Relaxed structures: Sr3Pd4Sn7

In Sr3Pd4Sn7, one Pd atom in 8 (5-fold site) was replaced by Ag or Au. All runs used one cell of 28 atoms, in which the atoms and the lattice relaxed.

Sr3Pd4Sn7 (P-1), relaxed in r2SCAN:
{"group": "P-1", "cell": {"a": 4.617, "b": 8.943, "c": 9.137, "alpha": 69.94, "beta": 75.38, "gamma": 75.11}, "sites": [["Pd", "2i", 0.1274, 0.6002, 0.144], ["Pd", "2i", 0.3427, 0.0313, 0.2843], ["Sn", "1g", 0, 0.5, 0.5], ["Sn", "2i", 0.1645, 0.0971, 0.5734], ["Sn", "2i", 0.3186, 0.3197, 0.0432], ["Sn", "2i", 0.4984, 0.2776, 0.7273], ["Sr", "1a", 0, 0, 0], ["Sr", "2i", 0.3161, 0.6801, 0.6873]]}

Sr3Pd4Sn7 (P-1), relaxed in PBEsol:
{"group": "P-1", "cell": {"a": 4.575, "b": 8.851, "c": 9.06, "alpha": 69.7, "beta": 75.39, "gamma": 75.1}, "sites": [["Pd", "2i", 0.125, 0.6012, 0.1478], ["Pd", "2i", 0.3421, 0.0343, 0.2826], ["Sn", "1g", 0, 0.5, 0.5], ["Sn", "2i", 0.1641, 0.098, 0.5732], ["Sn", "2i", 0.3165, 0.3239, 0.0433], ["Sn", "2i", 0.4992, 0.2769, 0.7263], ["Sr", "1a", 0, 0, 0], ["Sr", "2i", 0.3161, 0.6803, 0.687]]}

Ag substituting for Pd (5-fold site) in Sr3Pd4Sn7 (P-1), 1 in 8, relaxed in r2SCAN:
28
Lattice="8.6782 -2.3082 -0.0098 2.6421 2.3038 8.4953 0.0028 -9.2221 0.0009" pbc="T T T"
Sr 0.016 -9.201 0.011
Sr 0.014 -4.634 0.018
Sn 2.925 -2.318 0.33
Sn 2.873 -6.903 0.356
Pd 5.575 -6.938 1.205
Pd 5.609 -2.293 1.28
Sn 7 -9.204 2.293
Sn 7.024 -4.64 2.32
Pd 1.021 -6.911 2.409
Pd 1.063 -2.31 2.363
Sr 3.614 -9.219 2.623
Sr 3.618 -4.615 2.668
Sn 9.004 -6.899 3.615
Sn 8.956 -2.328 3.577
Sn 5.701 -6.91 4.217
Sn 5.662 -2.312 4.242
Sn 2.363 -6.914 4.844
Sn 2.358 -2.315 4.844
Sr 7.732 -0.003 5.803
Sr 7.721 -4.616 5.851
Pd 10.312 -6.926 6.07
Sn 4.359 0.027 6.139
Sn 4.337 -4.631 6.172
Ag 10.203 -2.312 6.235
Pd 5.683 -2.306 7.21
Pd 5.753 -6.915 7.279
Sn 8.448 -6.944 8.119
Sn 8.26 -2.287 8.233

Ag substituting for Pd (5-fold site) in Sr3Pd4Sn7 (P-1), 1 in 8, relaxed in PBEsol:
28
Lattice="8.5918 -2.2873 0.015 2.6399 2.2825 8.4185 0.0038 -9.1352 0.0002" pbc="T T T"
Sr 0.02 -9.11 0.012
Sr 0.017 -4.594 0.019
Sn 2.931 -2.297 0.337
Sn 2.889 -6.836 0.359
Pd 5.544 -6.868 1.246
Pd 5.574 -2.277 1.306
Sn 6.948 -9.119 2.305
Sn 6.971 -4.596 2.316
Pd 1.08 -2.286 2.335
Pd 1.043 -6.846 2.372
Sr 3.587 -9.133 2.607
Sr 3.588 -4.571 2.658
Sn 8.914 -6.837 3.608
Sn 8.875 -2.304 3.573
Sn 5.648 -6.845 4.2
Sn 5.627 -2.291 4.21
Sn 2.36 -6.851 4.802
Sn 2.36 -2.289 4.803
Sr 7.662 -4.575 5.809
Sr 7.67 -0.002 5.768
Pd 10.201 -6.86 6.055
Sn 4.299 -4.586 6.112
Sn 4.315 0.023 6.081
Ag 10.105 -2.291 6.209
Pd 5.628 -2.284 7.12
Pd 5.696 -6.851 7.184
Sn 8.346 -6.877 8.065
Sn 8.168 -2.269 8.167

Au substituting for Pd (5-fold site) in Sr3Pd4Sn7 (P-1), 1 in 8, relaxed in r2SCAN:
28
Lattice="8.6688 -2.3084 -0.0193 2.6299 2.3039 8.4815 0.0026 -9.2239 0.0014" pbc="T T T"
Sr 8.667 -6.918 -0.018
Sn 2.904 -2.312 0.338
Sn 2.852 -6.911 0.362
Pd 5.564 -6.94 1.189
Pd 5.595 -2.292 1.252
Sn 6.987 -9.206 2.277
Sn 7.005 -4.64 2.319
Pd 1.012 -6.916 2.419
Pd 1.049 -2.306 2.377
Sr 3.608 -9.221 2.626
Sr 3.606 -4.616 2.657
Sn 8.976 -6.902 3.599
Sn 8.94 -2.325 3.567
Sn 5.694 -6.909 4.207
Sn 5.667 -2.316 4.218
Sn 2.363 -6.919 4.841
Sn 2.358 -2.313 4.837
Sr 7.718 -4.608 5.841
Sr 7.729 -0.012 5.796
Pd 10.299 -6.926 6.04
Sn 4.358 0.018 6.124
Sn 4.33 -4.624 6.163
Au 10.201 -2.314 6.218
Pd 5.679 -2.305 7.212
Pd 5.734 -6.919 7.268
Sn 8.432 -6.942 8.089
Sn 8.267 -2.292 8.199
Sr 11.295 -0.008 8.457

Au substituting for Pd (5-fold site) in Sr3Pd4Sn7 (P-1), 1 in 8, relaxed in PBEsol:
28
Lattice="8.5849 -2.2874 0.0077 2.6304 2.282 8.4087 0.0032 -9.1376 0.0016" pbc="T T T"
Sr 0.002 -4.571 0.003
Sn 2.917 -2.29 0.343
Sn 2.872 -6.845 0.365
Pd 5.535 -6.871 1.235
Pd 5.565 -2.276 1.289
Sn 6.937 -9.121 2.292
Sn 6.956 -4.597 2.319
Pd 1.071 -2.285 2.343
Pd 1.035 -6.85 2.381
Sr 3.582 -9.136 2.613
Sr 3.579 -4.572 2.649
Sn 8.893 -6.839 3.597
Sn 8.86 -2.303 3.561
Sn 5.643 -6.845 4.195
Sn 5.627 -2.296 4.196
Sn 2.361 -6.853 4.799
Sn 2.36 -2.292 4.796
Sr 7.661 -4.567 5.804
Sr 7.67 -0.011 5.762
Pd 10.191 -6.862 6.035
Sn 4.294 -4.582 6.108
Sn 4.319 0.016 6.07
Au 10.102 -2.293 6.195
Pd 5.626 -2.285 7.123
Pd 5.681 -6.854 7.176
Sn 8.333 -6.878 8.044
Sn 8.172 -2.273 8.145
Sr 2.632 -6.855 8.406
